Relaxed structures: ZnO

In ZnO, every Zn atom was replaced by Mg, Ni or Cd. Each began in the structure of ZnO, and the atoms and the lattice relaxed within its symmetry.

ZnO (F-43m), relaxed in LDA (VASP):
{"group": "F-43m", "cell": {"a": 4.504}, "sites": [["O", "4d", 0.25, 0.25, 0.75], ["Zn", "4a", 0, 0, 0]]}

MgO (F-43m), relaxed in LDA (VASP):
{"group": "F-43m", "cell": {"a": 4.524}, "sites": [["Mg", "4a", 0, 0, 0], ["O", "4d", 0.25, 0.25, 0.75]]}

MgO (F-43m), relaxed in PBE (CP2K):
{"group": "F-43m", "cell": {"a": 4.652}, "sites": [["Mg", "4a", 0, 0, 0], ["O", "4d", 0.25, 0.25, 0.75]]}

NiO (F-43m), spin-polarized, unstable to distortion according to a learned potential, relaxed in LDA (VASP):
{"group": "F-43m", "cell": {"a": 4.331}, "sites": [["Ni", "4a", 0, 0, 0], ["O", "4d", 0.25, 0.25, 0.75]]}

NiO (F-43m), spin-polarized, unstable to distortion according to a learned potential, relaxed in r2SCAN (VASP) (doubtful):
{"group": "F-43m", "cell": {"a": 4.437}, "sites": [["Ni", "4a", 0, 0, 0], ["O", "4d", 0.25, 0.25, 0.75]]}

NiO (F-43m), spin-polarized, unstable to distortion according to a learned potential, relaxed in PBE (CP2K) (doubtful):
{"group": "F-43m", "cell": {"a": 4.488}, "sites": [["Ni", "4a", 0, 0, 0], ["O", "4d", 0.25, 0.25, 0.75]]}

CdO (F-43m), relaxed in LDA (VASP):
{"group": "F-43m", "cell": {"a": 5.015}, "sites": [["Cd", "4a", 0, 0, 0], ["O", "4d", 0.25, 0.25, 0.75]]}

MgO (F-43m), held on the lattice of ZnO, relaxed in LDA (VASP):
{"group": "F-43m", "cell": {"a": 4.504}, "sites": [["Mg", "4a", 0, 0, 0], ["O", "4d", 0.25, 0.25, 0.75]]}

MgO (F-43m), held on the lattice of ZnO, relaxed in PBE (CP2K):
{"group": "F-43m", "cell": {"a": 4.631}, "sites": [["Mg", "4a", 0, 0, 0], ["O", "4d", 0.25, 0.25, 0.75]]}
